Relaxed structures: La4BiAsSe2

The amount of Pb in La4BiAsSe2 was varied, by putting it in place of one Bi atom in cells of 48 and 32 atoms. In each cell the atoms and the lattice relaxed.

La4BiAsSe2 (P2/m), relaxed in HSE06:
{"group": "P2/m", "cell": {"a": 7.606, "b": 4.42, "c": 7.71, "beta": 109.57}, "sites": [["As", "1f", 0, 0.5, 0.5], ["Bi", "1a", 0, 0, 0], ["La", "2m", 0.2481, 0, 0.7374], ["La", "2n", 0.2573, 0.5, 0.2656], ["Se", "1e", 0.5, 0.5, 0], ["Se", "1g", 0.5, 0, 0.5]]}

La4BiAsSe2 (P2/m), relaxed in HISS:
{"group": "P2/m", "cell": {"a": 7.613, "b": 4.423, "c": 7.714, "beta": 109.57}, "sites": [["As", "1f", 0, 0.5, 0.5], ["Bi", "1a", 0, 0, 0], ["La", "2m", 0.2475, 0, 0.7373], ["La", "2n", 0.2565, 0.5, 0.2653], ["Se", "1e", 0.5, 0.5, 0], ["Se", "1g", 0.5, 0, 0.5]]}

Pb substituting for Bi in La4BiAsSe2 (P2/m), 16.7% Pb, relaxed in r2SCAN:
{"group": "P-1", "cell": {"a": 11.725, "b": 11.786, "c": 12.549, "alpha": 74.7, "beta": 74.08, "gamma": 64.57}, "sites": [["As", "2i", 0.0835, 0.5826, 0.0833], ["As", "2i", 0.2505, 0.7497, 0.2503], ["As", "2i", 0.4167, 0.9168, 0.4167], ["Bi", "1h", 0.5, 0.5, 0.5], ["Bi", "2i", 0.1668, 0.167, 0.1671], ["Bi", "2i", 0.3332, 0.3334, 0.3336], ["La", "2i", 0.0003, 0.0068, 0.7455], ["La", "2i", 0.0809, 0.5913, 0.3281], ["La", "2i", 0.0859, 0.576, 0.8381], ["La", "2i", 0.1653, 0.1717, 0.9106], ["La", "2i", 0.1667, 0.159, 0.424], ["La", "2i", 0.2472, 0.7576, 0.4952], ["La", "2i", 0.2503, 0.7456, 0.0039], ["La", "2i", 0.3332, 0.3409, 0.0762], ["La", "2i", 0.3337, 0.3258, 0.5907], ["La", "2i", 0.4138, 0.924, 0.6623], ["La", "2i", 0.4189, 0.9093, 0.1713], ["La", "2i", 0.4996, 0.5077, 0.2427], ["Pb", "1a", 0, 0, 0], ["Se", "1b", 0, 0, 0.5], ["Se", "1e", 0.5, 0.5, 0], ["Se", "2i", 0.0833, 0.5832, 0.5833], ["Se", "2i", 0.1669, 0.1668, 0.6664], ["Se", "2i", 0.2507, 0.7491, 0.7493], ["Se", "2i", 0.3329, 0.3328, 0.8337], ["Se", "2i", 0.4178, 0.9163, 0.9165]]}

Pb substituting for Bi in La4BiAsSe2 (P2/m), 16.7% Pb, relaxed in PBEsol:
{"group": "P-1", "cell": {"a": 11.548, "b": 11.621, "c": 12.365, "alpha": 74.71, "beta": 73.95, "gamma": 64.56}, "sites": [["As", "2i", 0.0835, 0.5827, 0.0833], ["As", "2i", 0.2505, 0.7498, 0.2502], ["As", "2i", 0.4168, 0.9168, 0.4167], ["Bi", "1h", 0.5, 0.5, 0.5], ["Bi", "2i", 0.1667, 0.1669, 0.1672], ["Bi", "2i", 0.3333, 0.3335, 0.3336], ["La", "2i", 0.0015, 0.0067, 0.7437], ["La", "2i", 0.0797, 0.5915, 0.329], ["La", "2i", 0.087, 0.5757, 0.8372], ["La", "2i", 0.1655, 0.1594, 0.425], ["La", "2i", 0.167, 0.1721, 0.9094], ["La", "2i", 0.246, 0.7578, 0.4962], ["La", "2i", 0.2523, 0.7445, 0.0031], ["La", "2i", 0.3323, 0.3261, 0.5917], ["La", "2i", 0.3343, 0.3405, 0.0753], ["La", "2i", 0.4124, 0.9242, 0.6634], ["La", "2i", 0.4202, 0.9092, 0.1702], ["La", "2i", 0.4991, 0.4926, 0.7583], ["Pb", "1a", 0, 0, 0], ["Se", "1b", 0, 0, 0.5], ["Se", "1e", 0.5, 0.5, 0], ["Se", "2i", 0.0833, 0.5831, 0.5833], ["Se", "2i", 0.1668, 0.1667, 0.6666], ["Se", "2i", 0.2505, 0.7492, 0.7495], ["Se", "2i", 0.3329, 0.3328, 0.8337], ["Se", "2i", 0.4176, 0.9164, 0.9165]]}

Pb substituting for Bi in La4BiAsSe2 (P2/m), 16.7% Pb, relaxed in HSE06:
{"group": "P-1", "cell": {"a": 11.673, "b": 11.741, "c": 12.495, "alpha": 74.73, "beta": 74.05, "gamma": 64.56}, "sites": [["As", "2i", 0.0835, 0.5827, 0.0833], ["As", "2i", 0.2505, 0.7498, 0.2503], ["As", "2i", 0.4168, 0.9168, 0.4166], ["Bi", "1h", 0.5, 0.5, 0.5], ["Bi", "2i", 0.1667, 0.1671, 0.1671], ["Bi", "2i", 0.3332, 0.3335, 0.3336], ["La", "2i", 0.0003, 0.0069, 0.7455], ["La", "2i", 0.081, 0.5914, 0.3279], ["La", "2i", 0.0858, 0.5759, 0.8382], ["La", "2i", 0.1653, 0.1718, 0.9106], ["La", "2i", 0.1669, 0.1588, 0.424], ["La", "2i", 0.2473, 0.7577, 0.4951], ["La", "2i", 0.2503, 0.7455, 0.0038], ["La", "2i", 0.333, 0.341, 0.0763], ["La", "2i", 0.3339, 0.3255, 0.5907], ["La", "2i", 0.4138, 0.924, 0.6624], ["La", "2i", 0.4188, 0.9094, 0.1712], ["La", "2i", 0.4993, 0.508, 0.2427], ["Pb", "1a", 0, 0, 0], ["Se", "1b", 0, 0, 0.5], ["Se", "1e", 0.5, 0.5, 0], ["Se", "2i", 0.0833, 0.5831, 0.5832], ["Se", "2i", 0.1669, 0.1667, 0.6664], ["Se", "2i", 0.2508, 0.7489, 0.7492], ["Se", "2i", 0.3329, 0.3328, 0.8337], ["Se", "2i", 0.418, 0.9163, 0.9165]]}

Pb substituting for Bi in La4BiAsSe2 (P2/m), 16.7% Pb, relaxed in HISS:
{"group": "P-1", "cell": {"a": 11.683, "b": 11.748, "c": 12.504, "alpha": 74.71, "beta": 74.08, "gamma": 64.56}, "sites": [["As", "2i", 0.0835, 0.5826, 0.0833], ["As", "2i", 0.2505, 0.7497, 0.2503], ["As", "2i", 0.4167, 0.9168, 0.4166], ["Bi", "1h", 0.5, 0.5, 0.5], ["Bi", "2i", 0.1668, 0.1671, 0.1671], ["Bi", "2i", 0.3332, 0.3334, 0.3336], ["La", "2i", 0.0001, 0.993, 0.254], ["La", "2i", 0.0813, 0.5913, 0.3277], ["La", "2i", 0.0855, 0.5761, 0.8384], ["La", "2i", 0.1648, 0.1716, 0.911], ["La", "2i", 0.1673, 0.1588, 0.4236], ["La", "2i", 0.2476, 0.7576, 0.4949], ["La", "2i", 0.2498, 0.7459, 0.004], ["La", "2i", 0.3327, 0.341, 0.0766], ["La", "2i", 0.3343, 0.3255, 0.5904], ["La", "2i", 0.4142, 0.9239, 0.6621], ["La", "2i", 0.4184, 0.9094, 0.1715], ["La", "2i", 0.4989, 0.508, 0.243], ["Pb", "1a", 0, 0, 0], ["Se", "1b", 0, 0, 0.5], ["Se", "1e", 0.5, 0.5, 0], ["Se", "2i", 0.0833, 0.5831, 0.5832], ["Se", "2i", 0.1669, 0.1668, 0.6663], ["Se", "2i", 0.2508, 0.7489, 0.7492], ["Se", "2i", 0.3329, 0.3328, 0.8337], ["Se", "2i", 0.4181, 0.9163, 0.9165]]}

Pb substituting for Bi in La4BiAsSe2 (P2/m), 25% Pb, relaxed in r2SCAN:
{"group": "C2/m", "cell": {"a": 17.745, "b": 8.888, "c": 12.558, "beta": 90.64}, "sites": [["As", "8j", 0.1251, 0.2505, 0.7496], ["Bi", "2b", 0, 0.5, 0], ["Bi", "4i", 0.25, 0, 0.4999], ["La", "4i", 0.0029, 0, 0.7475], ["La", "4i", 0.0034, 0.5, 0.7451], ["La", "4i", 0.2459, 0, 0.755], ["La", "4i", 0.2463, 0.5, 0.7551], ["La", "8j", 0.1193, 0.2499, 0.5039], ["La", "8j", 0.1288, 0.2477, 0.9967], ["Pb", "2a", 0, 0, 0], ["Se", "2c", 0, 0, 0.5], ["Se", "2d", 0, 0.5, 0.5], ["Se", "4i", 0.2492, 0.5, 0.0001], ["Se", "8j", 0.1256, 0.2506, 0.2506]]}

Pb substituting for Bi in La4BiAsSe2 (P2/m), 25% Pb, relaxed in PBEsol:
{"group": "C2/m", "cell": {"a": 17.469, "b": 8.761, "c": 12.372, "beta": 90.79}, "sites": [["As", "8j", 0.125, 0.2505, 0.7497], ["Bi", "2b", 0, 0.5, 0], ["Bi", "4i", 0.2499, 0, 0.4999], ["La", "4i", 0.0022, 0, 0.7459], ["La", "4i", 0.0026, 0.5, 0.7444], ["La", "4i", 0.2468, 0, 0.7558], ["La", "4i", 0.247, 0.5, 0.7559], ["La", "8j", 0.1186, 0.25, 0.5031], ["La", "8j", 0.13, 0.2485, 0.9974], ["Pb", "2a", 0, 0, 0], ["Se", "2c", 0, 0, 0.5], ["Se", "2d", 0, 0.5, 0.5], ["Se", "4i", 0.2493, 0.5, 0], ["Se", "8j", 0.1255, 0.2505, 0.2506]]}

Pb substituting for Bi in La4BiAsSe2 (P2/m), 25% Pb, relaxed in HSE06:
{"group": "C2/m", "cell": {"a": 17.673, "b": 8.85, "c": 12.505, "beta": 90.67}, "sites": [["As", "8j", 0.125, 0.2505, 0.7497], ["Bi", "2b", 0, 0.5, 0], ["Bi", "4i", 0.25, 0, 0.4999], ["La", "4i", 0.0027, 0, 0.7474], ["La", "4i", 0.0032, 0.5, 0.7451], ["La", "4i", 0.2457, 0, 0.755], ["La", "4i", 0.2461, 0.5, 0.7551], ["La", "8j", 0.1192, 0.2499, 0.5041], ["La", "8j", 0.1287, 0.2478, 0.9967], ["Pb", "2a", 0, 0, 0], ["Se", "2c", 0, 0, 0.5], ["Se", "2d", 0, 0.5, 0.5], ["Se", "4i", 0.2492, 0.5, 0], ["Se", "8j", 0.1258, 0.2507, 0.2507]]}

Pb substituting for Bi in La4BiAsSe2 (P2/m), 25% Pb, relaxed in HISS:
{"group": "C2/m", "cell": {"a": 17.687, "b": 8.856, "c": 12.514, "beta": 90.64}, "sites": [["As", "8j", 0.125, 0.2505, 0.7497], ["Bi", "2b", 0, 0.5, 0], ["Bi", "4i", 0.25, 0, 0.4999], ["La", "4i", 0.0029, 0, 0.7478], ["La", "4i", 0.0034, 0.5, 0.7454], ["La", "4i", 0.2456, 0, 0.7547], ["La", "4i", 0.246, 0.5, 0.7549], ["La", "8j", 0.1195, 0.2499, 0.5043], ["La", "8j", 0.1284, 0.2475, 0.9965], ["Pb", "2a", 0, 0, 0], ["Se", "2c", 0, 0, 0.5], ["Se", "2d", 0, 0.5, 0.5], ["Se", "4i", 0.2492, 0.5, 0], ["Se", "8j", 0.1258, 0.2507, 0.2507]]}
